Monoclinic Hf4Te3SO20 from first principles

This crystal was modelled from TiSO5 (Pnma) by replacing Ti by Hf, then replacing 75% of the S by Te in an ordered pattern.

Method
VASP relaxed the cell in PBE, with PBE PAW potentials (O, S, Te, Hf_pv), a 520 eV cutoff, Gaussian smearing of 0.02 eV. That geometry also served for the hybrid HSE06@PBE (GPAW).

Computing times, on virtual CPUs of a shared server
Method | k-points | One run
PBE (VASP) | 2×4×3 | not given
HSE06@PBE (GPAW) | 1×2×2 | 4.1 min on 8 CPUs
One run is the wall time to compute the 28-atom cell from scratch, at fixed geometry with those k-points, plus any analysis of its bands, orbitals and charges, which differs between methods.

Spin-orbit coupling is left out of the properties listed below, though the crystal holds Te. The formation energy's elemental references include the S8 molecule.

Properties
Property | PBE | HSE06@PBE
Band gap (eV) | 1.47 | 3.26
Formation energy (eV/atom) | −1.987 | n/a
Volume per atom (Å³) | 17.83 | n/a
Harmonic-mean electron mass (m_e) | 0.891 | n/a

In PBE the gap is nearly direct; the valence edge is mainly O p; the conduction edge is mainly O p and Te s.

Stability
At 0 K, the machine-learned potential SevenNet-l3i5 finds it unstable, with imaginary vibration at the zone centre (down to 60i cm⁻¹). Its PBE energy of mixing from HfSO5 and HfTeO5 in the Pnma structure is +8 meV/atom.

Structure
The crystal is monoclinic (Pm). Its primitive cell in POSCAR format:
Hf4Te3SO20
1.0
0 0.2278 12.0556
-5.8074 0 0
0 -7.1328 -0.1359
O Te S Hf
20 3 1 4
Direct
0.9443 0.25 0.6506
0.4802 0.5048 0.5036
0.2316 0.25 0.0168
0.3946 0.25 0.828
0.8419 0.9943 0.3089
0.3951 0.4619 0.1203
0.1678 0.0126 0.6845
0.0342 0.75 0.3994
0.1678 0.4874 0.6845
0.8037 0.75 0.965
0.0166 0.9996 0.013
0.2716 0.75 0.3733
0.6007 0.75 0.2162
0.6057 0.4845 0.8651
0.3951 0.0381 0.1203
0.6057 0.0155 0.8651
0.8419 0.5057 0.3089
0.0166 0.5004 0.013
0.4802 0.9952 0.5036
0.6997 0.25 0.5582
0.8369 0.25 0.4576
0.1624 0.75 0.5448
0.6516 0.75 0.9765
0.3558 0.25 0.0244
0.0753 0.25 0.8662
0.4421 0.75 0.3318
0.5362 0.25 0.6557
0.9448 0.75 0.1445